Crystal record: C6H4BCl3N2S (C2/m)

This crystal was modelled from C6H4BCl3N2Se (C2/m) by replacing Se by S.

r2SCAN+D3(BJ): meta-GGA DFT (our DFT code), gave the structure
HSE06+D3(BJ): hybrid DFT (our DFT code), relaxed for itself

Computing times, on virtual CPUs of a shared AMD EPYC server
Method | k-points | One run
r2SCAN+D3(BJ) (our DFT code) | 3×3×2 | 68 s on 1 CPU
r2SCAN+D3(BJ) (VASP) | 3×3×2 | not given
r2SCAN+D3(BJ)+SOC (our DFT code) | 3×3×2 | 79 s on 2 CPUs
v2-sregTM (VASP) | 3×3×2 | not given
DD-r2SCANH (VASP) | 2×2×1 | not given
HSE06+D3(BJ) (our DFT code) | 2×2×2 | 98 s on 1 CPU
One run is the wall time to compute the 34-atom cell from scratch, at fixed geometry with those k-points, plus any analysis of its bands, orbitals and charges, which differs between methods. One run of DD-r2SCANH (VASP) leaves out the run for its permittivity. Semilocal runs correct the energies, forces and stresses of HSE06+D3(BJ) (our DFT code) for a coarse k-mesh, and a single run's time leaves them out.

The formation energy's elemental references include diamond-cubic C and the S8 molecule. HSE06+D3(BJ) (our DFT code): In tests on layered crystals, this functional made a layer's own lattice about 1% too small, and put the layers about 3% too close. The HSE06+D3(BJ) k-mesh is coarse, which can put its gap about 0.05 eV off.

data_C6H4BCl3N2S
_symmetry_space_group_name_H-M 'C2/m'
_symmetry_Int_Tables_number 12
_cell_length_a 14.847
_cell_length_b 7.151
_cell_length_c 9.912
_cell_angle_alpha 90
_cell_angle_beta 115.49
_cell_angle_gamma 90
loop_
_atom_site_label
_atom_site_fract_x
_atom_site_fract_y
_atom_site_fract_z
H1 0.3094 0 0.3292
H2 0.0904 0 0.5046
H3 0.1338 0 0.2921
H4 0.5521 0 0.4173
B1 0.1449 0 0.8276
C1 0.2458 0 0.6666
C2 0.2935 0 0.4259
C3 0.1674 0 0.5225
C4 0.1929 0 0.4047
C5 0.6522 0 0.3108
C6 0.3711 0 0.5658
N1 0.7594 0 0.2001
N2 0.5869 0 0.1651
Cl1 0.1866 0 0.0327
Cl2 0.4286 0.2884 0.2577
S1 0.6446 0 0.0629

Property | Method and value
Band gap (eV) | r2SCAN+D3(BJ) gives 2.15, HSE06+D3(BJ) gives 2.91
Formation energy (eV/atom) | r2SCAN+D3(BJ) gives −0.295, HSE06+D3(BJ) gives −0.256
Volume per atom (Å³) | r2SCAN+D3(BJ) gives 13.97, HSE06+D3(BJ) gives 14.09

In r2SCAN+D3(BJ) the gap is nearly direct; the valence edge is mainly C p; the conduction edge is mainly N p and S p. The hybrid DD-r2SCANH in the program VASP disagrees on the band gap, giving 4.16 eV. The machine-learned potential MACE-MPA-0+D3(BJ) has no result, as it relaxes the parent to another structure.

At 0 K, rVV10 in our DFT code finds no imaginary vibration at the zone centre.